Orthorhombic PbSi3CGe3 from first principles

This crystal was built from SnSi3CGe3 (Amm2; itself made from SiGe by substitution) by replacing Sn by Pb.

Our DFT code relaxed the cell in PBEsol, with our DFT code's soft PAW datasets, plane waves to 420 eV, Gaussian smearing of 0.1 eV. A copy was also relaxed with the hybrid HSE06 (our DFT code) and the machine-learned potential PET-OMAD-S.

Computing times, on virtual CPUs of a shared AMD EPYC server
Method | k-points | One run
PBEsol (our DFT code) | 10×6×6 | 52 s on 1 CPU
r2SCAN (GPAW) | 10×6×6 | not given
HSE06 (our DFT code) | 8×5×5 | 2 min on 4 CPUs
HISS (our DFT code) | 8×5×5 | 82 s on 4 CPUs
PET-OMAD-S | n/a | under 1 s on 1 CPU
One run is the wall time to compute the 8-atom cell from scratch, at fixed geometry with those k-points, plus any analysis of its bands, orbitals and charges, which differs between methods.

PBEsol: This metal's shear constants change too much with the k-mesh or smearing to give. The formation energy's elemental references include diamond-cubic C. HSE06 tends to make a metal's bands too wide and its moments too large, so a GGA is often nearer to measurement. The density of states is a broadened average over interpolated bands, and can be 20% or more from the value at the Fermi level itself.

data_PbSi3CGe3
_symmetry_space_group_name_H-M 'Amm2'
_symmetry_Int_Tables_number 38
_cell_length_a 3.625
_cell_length_b 8.372
_cell_length_c 9.89
_cell_angle_alpha 90
_cell_angle_beta 90
_cell_angle_gamma 90
loop_
_atom_site_label
_atom_site_fract_x
_atom_site_fract_y
_atom_site_fract_z
C1 0.5 0 0.1001
Si1 0 0 0.9955
Si2 0.5 0.1935 0.2062
Ge1 0 0.2504 0.3587
Ge2 0.5 0 0.7435
Pb1 0 0 0.5312

At 0 K, PBEsol finds no imaginary vibration at the zone centre, though PET-OMAD-S finds a vibration that is very soft or unstable. In PBEsol it is unstable against its elements.

Method | Formation energy (eV/atom) | Volume per atom (Å³) | Bulk modulus (GPa) | Density of states at E_F (states/eV per atom)
PBEsol | 0.428 | 18.76 | 75 | 0.27
HSE06 | 0.534 | 19.04 | n/a | 0.20
PET-OMAD-S | 0.427 | 18.90 | 74 | n/a

It has no band gap in PBEsol. It has none in HSE06 or HISS either. r2SCAN in our DFT code has no result, as it relaxes the parent to another structure. mBEEF in the program VASP has no result, as its relaxation didn't settle in 14 steps.